V6Ni11B4C (C2/m)

The starting structure is that of Mo6Fe11C5 (C2/m), with Fe replaced by Ni, Mo replaced by V, and the C on one of its sites replaced by B.

Method
VASP relaxed the atoms and the lattice in PBE, with PBE PAW potentials (B, C, V_pv, Ni_pv), a 520 eV cutoff, Gaussian smearing of 0.1 eV and 5×5×5 k-points along the computed cell's own vectors. The spins are collinear and spin–orbit coupling is left out, so no moment has an orbital part. An atom's moment is the part within a sphere round it, so the atoms' moments needn't add up to the cell's.

Computing times, on virtual CPUs of a shared server
Method | k-points | Work | Runs | Total CPU time
PBE (VASP) | 5×5×5 | 1 cell of 22 atoms, relaxed | 2 | 3.6 h
A total includes any relaxation, mostly from another method's geometry, and further runs for band edges, spin states, other properties or references, whose cells and meshes can differ.

The PBE formation energy is against the pure elements, each relaxed by the same method, and has no fitted corrections. In a test on known compounds, such values lay typically 0.05 eV per atom from measured enthalpies, and over 0.18 in one case of ten. It doesn't show whether the crystal is stable against other compounds.

Structure
The crystal is monoclinic (C2/m). Its 22-atom cell in extended XYZ format, in Å:
22
Lattice="5.3131 -3.7606 0.0066 5.3131 3.7606 0.0066 -3.2349 0 5.6552" pbc="T T T"
B 2.158 1.863 1.728
B 5.234 1.863 3.94
B 5.234 -1.863 3.94
B 2.158 -1.863 1.728
C 0 0 0
V 3.964 2.314 0.264
V 3.427 2.314 5.404
V 3.964 -2.314 0.264
V 3.23 0 1.572
V 3.427 -2.314 5.404
V 4.161 0 4.097
Ni 5.542 1.255 2.058
Ni -0.058 0 4.579
Ni 1.849 -1.255 3.61
Ni 5.542 -1.255 2.058
Ni 6.855 0 3.818
Ni 0.536 0 1.85
Ni 3.696 -2.579 2.834
Ni 7.449 0 1.089
Ni 5.313 0 0.007
Ni 1.849 1.255 3.61
Ni 3.696 2.579 2.834

Spin moments in μB, in the same order of atoms:
PBE: 0.00 0.00 0.00 0.00 0.00 0.00 0.00 0.00 0.15 0.00 0.15 0.03 0.02 0.03 0.03 0.02 0.02 0.02 0.02 0.02 0.03 0.02

Results
Property | Method and value
Net spin moment of the 22-atom cell | PBE gives 0.62 μB
Formation energy | PBE gives −0.271 eV/atom
Volume | PBE gives 10.28 Å³ per atom

In PBE the state given has parallel spins, and no gap or one of under 0.1 eV. Its spins started with sizes of 2.5 μB on V and 1.5 μB on Ni. The crystal was relaxed from a start with parallel spins. No other order was tried, so the true one is left open. The relaxation kept the symmetry of the atoms and their starting spins. Any distortions of under 0.02 Å were then averaged out.